Relaxed structures: Cd3ZnSeTe3

In Cd3ZnSeTe3, every Zn atom was replaced by Mg or Hg. Each began in the structure of Cd3ZnSeTe3, and the atoms and the lattice relaxed within its symmetry.

Cd3ZnSeTe3 (Pmm2), relaxed in PBEsol (our DFT code):
{"group": "Pmm2", "cell": {"a": 4.435, "b": 8.879, "c": 6.293}, "sites": [["Cd", "1b", 0, 0.5, 0.9754], ["Cd", "2h", 0.5, 0.2529, 0.5089], ["Se", "1d", 0.5, 0.5, 0.7426], ["Te", "1c", 0.5, 0, 0.777], ["Te", "2g", 0, 0.2455, 0.2395], ["Zn", "1a", 0, 0, 0.0082]]}

Cd3ZnSeTe3 (Pmm2), relaxed in OFR2 (VASP):
{"group": "Pmm2", "cell": {"a": 4.434, "b": 8.879, "c": 6.306}, "sites": [["Cd", "1b", 0, 0.5, 0.9756], ["Cd", "2h", 0.5, 0.2523, 0.5089], ["Se", "1d", 0.5, 0.5, 0.7423], ["Te", "1c", 0.5, 0, 0.7779], ["Te", "2g", 0, 0.245, 0.2392], ["Zn", "1a", 0, 0, 0.0081]]}

Cd3MgSeTe3 (Pmm2), relaxed in PBEsol (our DFT code):
{"group": "Pmm2", "cell": {"a": 4.515, "b": 9.027, "c": 6.351}, "sites": [["Cd", "1b", 0, 0.5, 0.9767], ["Cd", "2h", 0.5, 0.2612, 0.5087], ["Mg", "1a", 0, 0, 0.0059], ["Se", "1d", 0.5, 0.5, 0.7509], ["Te", "1c", 0.5, 0, 0.7527], ["Te", "2g", 0, 0.2553, 0.2482]]}

Cd3MgSeTe3 (Pmm2), relaxed in OFR2 (VASP):
{"group": "Pmm2", "cell": {"a": 4.511, "b": 9.014, "c": 6.349}, "sites": [["Cd", "1b", 0, 0.5, 0.9767], ["Cd", "2h", 0.5, 0.2601, 0.5086], ["Mg", "1a", 0, 0, 0.0057], ["Se", "1d", 0.5, 0.5, 0.7503], ["Te", "1c", 0.5, 0, 0.7558], ["Te", "2g", 0, 0.254, 0.2472]]}

Cd3HgSeTe3 (Pmm2), relaxed in r2SCAN (our DFT code):
{"group": "Pmm2", "cell": {"a": 4.571, "b": 9.142, "c": 6.433}, "sites": [["Cd", "1b", 0, 0.5, 0.9737], ["Cd", "2h", 0.5, 0.2618, 0.5089], ["Hg", "1a", 0, 0, 0.0092], ["Se", "1d", 0.5, 0.5, 0.7509], ["Te", "1c", 0.5, 0, 0.7478], ["Te", "2g", 0, 0.2586, 0.2503]]}

Cd3HgSeTe3 (Pmm2), relaxed in PBEsol (our DFT code):
{"group": "Pmm2", "cell": {"a": 4.527, "b": 9.053, "c": 6.37}, "sites": [["Cd", "1b", 0, 0.5, 0.9745], ["Cd", "2h", 0.5, 0.2619, 0.5087], ["Hg", "1a", 0, 0, 0.0084], ["Se", "1d", 0.5, 0.5, 0.7513], ["Te", "1c", 0.5, 0, 0.7475], ["Te", "2g", 0, 0.2583, 0.2504]]}

Cd3HgSeTe3 (Pmm2), relaxed in OFR2 (VASP):
{"group": "Pmm2", "cell": {"a": 4.531, "b": 9.062, "c": 6.376}, "sites": [["Cd", "1b", 0, 0.5, 0.9739], ["Cd", "2h", 0.5, 0.2616, 0.5088], ["Hg", "1a", 0, 0, 0.0094], ["Se", "1d", 0.5, 0.5, 0.7511], ["Te", "1c", 0.5, 0, 0.7473], ["Te", "2g", 0, 0.2588, 0.2504]]}
